Relaxed structures: NbNiSi

In NbNiSi, every Ni atom was replaced by Co, Pd, Ir or Pt. Each began in the structure of NbNiSi, and the atoms and the lattice relaxed within its symmetry.

NbCoSi (Imma), relaxed in PBEsol (VASP):
{"group": "Imma", "cell": {"a": 4.792, "b": 4.823, "c": 6.573}, "sites": [["Co", "4d", 0.25, 0.25, 0.75], ["Nb", "4e", 0, 0.25, 0.3746], ["Si", "4a", 0, 0, 0]]}

NbPdSi (Imma), relaxed in PBEsol (VASP):
{"group": "Imma", "cell": {"a": 5.047, "b": 5.066, "c": 6.843}, "sites": [["Nb", "4e", 0, 0.25, 0.1146], ["Pd", "4b", 0, 0, 0.5], ["Si", "4d", 0.25, 0.25, 0.75]]}

NbIrSi (Imma), unstable to distortion according to a learned potential, relaxed in PBEsol (VASP):
{"group": "Imma", "cell": {"a": 4.907, "b": 5.217, "c": 6.786}, "sites": [["Ir", "4b", 0, 0, 0.5], ["Nb", "4e", 0, 0.25, 0.1218], ["Si", "4d", 0.25, 0.25, 0.75]]}

NbPtSi (Imma), unstable to distortion according to a learned potential, relaxed in PBEsol (VASP):
{"group": "Imma", "cell": {"a": 5.02, "b": 5.149, "c": 6.857}, "sites": [["Nb", "4e", 0, 0.25, 0.1168], ["Pt", "4b", 0, 0, 0.5], ["Si", "4d", 0.25, 0.25, 0.75]]}

NbIrSi (Imma), held on the lattice of NbNiSi, relaxed in r2SCAN (VASP):
{"group": "Imma", "cell": {"a": 4.773, "b": 4.891, "c": 6.672}, "sites": [["Ir", "4d", 0.25, 0.25, 0.75], ["Nb", "4e", 0, 0.25, 0.3716], ["Si", "4a", 0, 0, 0]]}

NbIrSi (Imma), held on the lattice of NbNiSi, relaxed in PBEsol (VASP):
{"group": "Imma", "cell": {"a": 4.758, "b": 4.875, "c": 6.643}, "sites": [["Ir", "4d", 0.25, 0.25, 0.75], ["Nb", "4e", 0, 0.25, 0.3717], ["Si", "4a", 0, 0, 0]]}
